Computed properties of La4PSbBi2 (P2/m)

The starting structure is a calculated one from the Alexandria database (agm004863687).

Our DFT code relaxed the cell in r2SCAN, with our DFT code's soft PAW datasets, plane waves to 500 eV, Gaussian smearing of 0.1 eV. That geometry also served for MN15-L (VASP). A copy was also relaxed with PBEsol (our DFT code) and the machine-learned potential PET-MAD-S 1.6.

Computing times, on virtual CPUs of a shared AMD EPYC server
Method | k-points | One run
r2SCAN (our DFT code) | 6×9×6 | 2.7 min on 1 CPU
PBEsol (our DFT code) | 6×9×6 | 1.7 min on 1 CPU
MN15-L (VASP) | 6×9×6 | not given
r2SCAN+D3(BJ) (our DFT code) | 6×9×6 | 1.8 min on 2 CPUs
HSE06 (our DFT code) | 5×7×5 | 51 s on 8 CPUs
HISS (our DFT code) | 5×7×5 | 56 s on 8 CPUs
PET-MAD-S 1.6 | n/a | under 1 s on 1 CPU
One run is the wall time to compute the 8-atom cell from scratch, at fixed geometry with those k-points, plus any analysis of its bands, orbitals and charges, which differs between methods.

The formation energy's elemental references include orthorhombic P. MN15-L is a nonseparable meta-GGA of the Minnesota family, fitted mostly to molecules. The density of states is a broadened average over interpolated bands, and can be 20% or more from the value at the Fermi level itself. The k-mesh alone can make changes of about 3% in the density of states, so its trend here is hardly resolved.

Property | r2SCAN | PBEsol | PET-MAD-S 1.6 | MN15-L
Formation energy (eV/atom) | −1.456 | −1.199 | −1.439 | n/a
Volume per atom (Å³) | 34.16 | 32.54 | 33.86 | n/a
Bulk modulus (GPa) | n/a | n/a | 47 | n/a
Density of states within 0.4 eV of E_F (states/eV per atom) | 0.15 | 0.26 | n/a | 0.23

It has no band gap in r2SCAN, and the states at the Fermi level are mainly La d and Bi p. It has none in HSE06 or HISS either.

At 0 K, r2SCAN finds no imaginary vibration at the zone centre.

The crystal is monoclinic (P2/m). Its primitive cell in extended XYZ format, in Å:
8
Lattice="7.9471 0 -0.0031 0 4.5755 0 -2.6323 0 7.5161" pbc="T T T"
P 2.657 0 3.756
Sb -1.316 2.288 3.758
La 0.091 0 5.55
La 5.224 0 1.963
La 1.401 2.288 2.01
La 3.913 2.288 5.503
Bi 0 0 0
Bi 3.974 2.288 -0.002